Relaxed structures: Ta2AsP

The amount of Si in strained Ta2AsP was varied, by putting it in place of one P atom in cells of 36 and 20 atoms. In each cell the atoms and the lattice normal to the strained plane relaxed.

Ta2AsP (Imm2), under -1% of biaxial strain in the (001) plane ({001} on the underlying tetragonal axes), relaxed in PBE (VASP):
{"group": "Imm2", "cell": {"a": 3.346, "b": 3.386, "c": 11.712}, "sites": [["As", "2b", 0, 0.5, 0.6664], ["P", "2a", 0, 0, 0.9172], ["Ta", "2a", 0, 0, 0.4956], ["Ta", "2b", 0, 0.5, 0.2556]]}

Ta2AsP (Imm2), under -1% of biaxial strain in the (001) plane ({001} on the underlying tetragonal axes), relaxed in r2SCAN (VASP):
{"group": "Imm2", "cell": {"a": 3.346, "b": 3.386, "c": 11.634}, "sites": [["As", "2a", 0, 0, 0.6666], ["P", "2b", 0, 0.5, 0.9172], ["Ta", "2a", 0, 0, 0.2552], ["Ta", "2b", 0, 0.5, 0.4958]]}

Si substituting for P in Ta2AsP (Imm2), under -1% of biaxial strain in the (001) plane ({001} on the underlying tetragonal axes), 11.1% Si, relaxed in PBE (VASP):
{"group": "Imm2", "cell": {"a": 10.037, "b": 10.157, "c": 11.724}, "sites": [["As", "2b", 0, 0.5, 0.9996], ["As", "4c", 0.1666, 0, 0.4982], ["As", "4d", 0, 0.1663, 0.0005], ["As", "8e", 0.1659, 0.3333, 0.4998], ["P", "4c", 0.1668, 0.5, 0.7506], ["P", "4d", 0, 0.3322, 0.2506], ["P", "8e", 0.1661, 0.1657, 0.7503], ["Si", "2a", 0, 0, 0.2512], ["Ta", "2a", 0, 0, 0.8296], ["Ta", "2b", 0, 0.5, 0.5896], ["Ta", "4c", 0.1662, 0.5, 0.3289], ["Ta", "4c", 0.1683, 0, 0.0878], ["Ta", "4d", 0, 0.166, 0.5887], ["Ta", "4d", 0, 0.3332, 0.8289], ["Ta", "8e", 0.1668, 0.3334, 0.089], ["Ta", "8e", 0.169, 0.1686, 0.3294]]}

Si substituting for P in Ta2AsP (Imm2), under -1% of biaxial strain in the (001) plane ({001} on the underlying tetragonal axes), 20% Si, relaxed in PBE (VASP):
20
Lattice="-6.6914 -3.3857 0 -3.3457 6.7714 0 5.0186 -1.6929 -5.869" pbc="T T T"
As -3.335 -1.699 -3.934
As -0.011 -1.686 -3.934
As -3.346 1.693 -3.912
As -0.001 1.701 -3.908
As 0.001 5.071 -3.908
Ta -5.003 -0.005 -2.882
Ta -1.673 0.001 -2.862
Ta 1.673 0 -2.865
Ta -5.018 3.384 -2.862
Ta -1.688 3.391 -2.882
Si -6.691 0 -0.963
P -3.353 -0.009 -0.978
P -0.004 0.019 -0.971
P -6.687 3.367 -0.971
P -3.338 3.394 -0.978
Ta -5.019 5.079 -0.053
Ta -4.992 -1.714 -0.044
Ta -8.39 1.714 -0.044
Ta -4.993 1.712 -0.047
Ta -1.698 1.674 -0.047

Si substituting for P in Ta2AsP (Imm2), under -1% of biaxial strain in the (001) plane ({001} on the underlying tetragonal axes), 20% Si, relaxed in r2SCAN (VASP):
20
Lattice="-6.6914 -3.3857 0 -3.3457 6.7714 0 5.0186 -1.6929 -5.8289" pbc="T T T"
As -3.335 -1.699 -3.903
As -0.01 -1.686 -3.903
As -3.346 1.693 -3.883
As -0.001 1.701 -3.879
As 0.001 5.071 -3.879
Ta -5.005 -0.005 -2.866
Ta -1.687 3.391 -2.866
Ta -1.673 0.002 -2.848
Ta 1.673 0 -2.85
Ta -5.019 3.384 -2.848
Si -6.691 0 -0.955
P -3.352 -0.008 -0.971
P -0.004 0.017 -0.965
P -6.688 3.369 -0.965
P -3.339 3.394 -0.971
Ta -4.993 -1.712 -0.043
Ta -8.39 1.712 -0.043
Ta -4.995 1.711 -0.046
Ta -1.697 1.675 -0.046
Ta -5.019 5.079 -0.05
